Relaxed structures: Ti4AuC2As

In Ti4AuC2As, one Au atom in 4 was replaced by Li, Cu or Ag. All runs used one cell of 32 atoms, in which the atoms and the lattice relaxed.

Ti4AuC2As (P-6m2), relaxed in r2SCAN+SOC:
{"group": "P-6m2", "cell": {"a": 3.131, "c": 12.753}, "sites": [["As", "1d", "1/3", "2/3", 0.5], ["Au", "1a", 0, 0, 0], ["C", "2i", "2/3", "1/3", 0.2608], ["Ti", "2g", 0, 0, 0.3516], ["Ti", "2h", "1/3", "2/3", 0.1714]]}

Li substituting for Au in Ti4AuC2As (P-6m2), 1 in 4, relaxed in r2SCAN:
{"group": "P-6m2", "cell": {"a": 6.241, "c": 12.891}, "sites": [["As", "1f", "2/3", "1/3", 0.5], ["As", "3k", 0.1662, 0.3323, 0.5], ["Au", "3j", 0.501, 0.0019, 0], ["C", "2h", "1/3", "2/3", 0.263], ["C", "6n", 0.3337, 0.1669, 0.2617], ["Li", "1a", 0, 0, 0], ["Ti", "2g", 0, 0, 0.3514], ["Ti", "2i", "2/3", "1/3", 0.172], ["Ti", "6n", 0.1689, 0.3379, 0.1749], ["Ti", "6n", 0.5011, 0.0022, 0.3523]]}

Li substituting for Au in Ti4AuC2As (P-6m2), 1 in 4, relaxed in PBEsol:
{"group": "P-6m2", "cell": {"a": 6.152, "c": 12.924}, "sites": [["As", "1f", "2/3", "1/3", 0.5], ["As", "3k", 0.1664, 0.3327, 0.5], ["Au", "3j", 0.5009, 0.0018, 0], ["C", "2h", "1/3", "2/3", 0.2618], ["C", "6n", 0.3335, 0.1668, 0.2602], ["Li", "1a", 0, 0, 0], ["Ti", "2g", 0, 0, 0.3495], ["Ti", "2i", "2/3", "1/3", 0.1714], ["Ti", "6n", 0.1689, 0.3377, 0.1741], ["Ti", "6n", 0.5009, 0.0018, 0.3502]]}

Li substituting for Au in Ti4AuC2As (P-6m2), 1 in 4, relaxed in r2SCAN+SOC:
{"group": "P-6m2", "cell": {"a": 6.241, "c": 12.861}, "sites": [["As", "1f", "2/3", "1/3", 0.5], ["As", "3k", 0.1661, 0.3322, 0.5], ["Au", "3j", 0.501, 0.0021, 0], ["C", "2h", "1/3", "2/3", 0.2626], ["C", "6n", 0.3338, 0.1669, 0.2613], ["Li", "1a", 0, 0, 0], ["Ti", "2g", 0, 0, 0.351], ["Ti", "2i", "2/3", "1/3", 0.1712], ["Ti", "6n", 0.1691, 0.3382, 0.1741], ["Ti", "6n", 0.5011, 0.0023, 0.3521]]}

Cu substituting for Au in Ti4AuC2As (P-6m2), 1 in 4, relaxed in r2SCAN:
{"group": "P-6m2", "cell": {"a": 6.243, "c": 12.763}, "sites": [["As", "1f", "2/3", "1/3", 0.5], ["As", "3k", 0.1668, 0.3336, 0.5], ["Au", "3j", 0.5015, 0.0029, 0], ["C", "2h", "1/3", "2/3", 0.2595], ["C", "6n", 0.3333, 0.1667, 0.2604], ["Cu", "1a", 0, 0, 0], ["Ti", "2g", 0, 0, 0.3513], ["Ti", "2i", "2/3", "1/3", 0.1715], ["Ti", "6n", 0.0004, 0.5002, 0.351], ["Ti", "6n", 0.1656, 0.3312, 0.1703]]}

Cu substituting for Au in Ti4AuC2As (P-6m2), 1 in 4, relaxed in PBEsol:
{"group": "P-6m2", "cell": {"a": 6.15, "c": 12.814}, "sites": [["As", "1f", "2/3", "1/3", 0.5], ["As", "3k", 0.1668, 0.3336, 0.5], ["Au", "3j", 0.5012, 0.0024, 0], ["C", "2h", "1/3", "2/3", 0.2581], ["C", "6n", 0.3332, 0.1666, 0.2589], ["Cu", "1a", 0, 0, 0], ["Ti", "2g", 0, 0, 0.3492], ["Ti", "2i", "2/3", "1/3", 0.1709], ["Ti", "6n", 0.0003, 0.5002, 0.3489], ["Ti", "6n", 0.1658, 0.3317, 0.1698]]}

Cu substituting for Au in Ti4AuC2As (P-6m2), 1 in 4, relaxed in r2SCAN+SOC:
{"group": "P-6m2", "cell": {"a": 6.244, "c": 12.736}, "sites": [["As", "1f", "2/3", "1/3", 0.5], ["As", "3k", 0.1667, 0.3335, 0.5], ["Au", "3j", 0.5015, 0.0031, 0], ["C", "2h", "1/3", "2/3", 0.2592], ["C", "6n", 0.3334, 0.1667, 0.26], ["Cu", "1a", 0, 0, 0], ["Ti", "2g", 0, 0, 0.3509], ["Ti", "2i", "2/3", "1/3", 0.1707], ["Ti", "6n", 0.0003, 0.5002, 0.3508], ["Ti", "6n", 0.1658, 0.3316, 0.1696]]}

Ag substituting for Au in Ti4AuC2As (P-6m2), 1 in 4, relaxed in r2SCAN:
{"group": "P-6m2", "cell": {"a": 6.253, "c": 12.845}, "sites": [["Ag", "1a", 0, 0, 0], ["As", "1f", "2/3", "1/3", 0.5], ["As", "3k", 0.1663, 0.3326, 0.5], ["Au", "3j", 0.0006, 0.5003, 0], ["C", "2h", "1/3", "2/3", 0.2625], ["C", "6n", 0.3337, 0.1668, 0.2615], ["Ti", "2g", 0, 0, 0.3517], ["Ti", "2i", "2/3", "1/3", 0.1723], ["Ti", "6n", 0.168, 0.336, 0.1739], ["Ti", "6n", 0.5006, 0.0011, 0.3523]]}

Ag substituting for Au in Ti4AuC2As (P-6m2), 1 in 4, relaxed in PBEsol:
{"group": "P-6m2", "cell": {"a": 6.161, "c": 12.883}, "sites": [["Ag", "1a", 0, 0, 0], ["As", "1f", "2/3", "1/3", 0.5], ["As", "3k", 0.1664, 0.3329, 0.5], ["Au", "3j", 0.0002, 0.5001, 0], ["C", "2h", "1/3", "2/3", 0.2609], ["C", "6n", 0.3335, 0.1668, 0.2601], ["Ti", "2g", 0, 0, 0.3497], ["Ti", "2i", "2/3", "1/3", 0.1717], ["Ti", "6n", 0.1678, 0.3355, 0.173], ["Ti", "6n", 0.5004, 0.0008, 0.3501]]}

Ag substituting for Au in Ti4AuC2As (P-6m2), 1 in 4, relaxed in r2SCAN+SOC:
{"group": "P-6m2", "cell": {"a": 6.252, "c": 12.821}, "sites": [["Ag", "1a", 0, 0, 0], ["As", "1f", "2/3", "1/3", 0.5], ["As", "3k", 0.1662, 0.3325, 0.5], ["Au", "3j", 0.0005, 0.5002, 0], ["C", "2h", "1/3", "2/3", 0.2622], ["C", "6n", 0.3337, 0.1668, 0.2612], ["Ti", "2g", 0, 0, 0.3514], ["Ti", "2i", "2/3", "1/3", 0.1716], ["Ti", "6n", 0.1682, 0.3363, 0.1733], ["Ti", "6n", 0.5006, 0.0012, 0.3521]]}
